Relaxed structures: Sc2InN3

A uniaxial stress strained Sc2InN3 along [110]. Positive strain is tensile. Indices refer to the conventional cell of the ordered crystal (I4/mmm). On the cubic axes of the simpler crystal in which Sc and In aren't told apart, [110] is of the type <100>. The atoms and the rest of the lattice relaxed, so that the only stress is the imposed one.

Sc2InN3 (I4/mmm), -0.75% uniaxial strain along [110], relaxed in r2SCAN (VASP):
{"group": "Fmmm", "cell": {"a": 4.523, "b": 4.566, "c": 13.781}, "sites": [["In", "4a", 0, 0, 0], ["N", "4b", 0, 0, 0.5], ["N", "8i", 0, 0, 0.1711], ["Sc", "8i", 0, 0, 0.3321]]}

Sc2InN3 (I4/mmm), -0.75% uniaxial strain along [110], relaxed in PBEsol (GPAW):
{"group": "Fmmm", "cell": {"a": 4.486, "b": 4.528, "c": 13.683}, "sites": [["In", "4a", 0, 0, 0], ["N", "4b", 0, 0, 0.5], ["N", "8i", 0, 0, 0.1717], ["Sc", "8i", 0, 0, 0.332]]}

Sc2InN3 (I4/mmm), +0.75% uniaxial strain along [110], relaxed in r2SCAN (VASP):
{"group": "Fmmm", "cell": {"a": 4.549, "b": 4.592, "c": 13.724}, "sites": [["In", "4a", 0, 0, 0], ["N", "4b", 0, 0, 0.5], ["N", "8i", 0, 0, 0.171], ["Sc", "8i", 0, 0, 0.3322]]}

Sc2InN3 (I4/mmm), +0.75% uniaxial strain along [110], relaxed in PBEsol (GPAW):
{"group": "Fmmm", "cell": {"a": 4.512, "b": 4.554, "c": 13.628}, "sites": [["In", "4a", 0, 0, 0], ["N", "4b", 0, 0, 0.5], ["N", "8i", 0, 0, 0.1716], ["Sc", "8i", 0, 0, 0.3321]]}

Sc2InN3 (I4/mmm), +1.5% uniaxial strain along [110], relaxed in r2SCAN (VASP):
{"group": "Fmmm", "cell": {"a": 4.541, "b": 4.626, "c": 13.696}, "sites": [["In", "4a", 0, 0, 0], ["N", "4b", 0, 0, 0.5], ["N", "8i", 0, 0, 0.1709], ["Sc", "8i", 0, 0, 0.3323]]}

Sc2InN3 (I4/mmm), +1.5% uniaxial strain along [110], relaxed in PBEsol (GPAW):
{"group": "Fmmm", "cell": {"a": 4.504, "b": 4.588, "c": 13.601}, "sites": [["In", "4a", 0, 0, 0], ["N", "4b", 0, 0, 0.5], ["N", "8i", 0, 0, 0.1715], ["Sc", "8i", 0, 0, 0.3321]]}

Sc2InN3 (I4/mmm), +1.5% uniaxial strain along [110], other dimensions held, relaxed in r2SCAN (VASP):
{"group": "Fmmm", "cell": {"a": 4.557, "b": 4.626, "c": 13.752}, "sites": [["In", "4a", 0, 0, 0], ["N", "4b", 0, 0, 0.5], ["N", "8i", 0, 0, 0.171], ["Sc", "8i", 0, 0, 0.3322]]}

Sc2InN3 (I4/mmm), +1.5% uniaxial strain along [110], other dimensions held, relaxed in PBEsol (GPAW):
{"group": "Fmmm", "cell": {"a": 4.52, "b": 4.588, "c": 13.655}, "sites": [["In", "4a", 0, 0, 0], ["N", "4b", 0, 0, 0.5], ["N", "8i", 0, 0, 0.1716], ["Sc", "8i", 0, 0, 0.332]]}
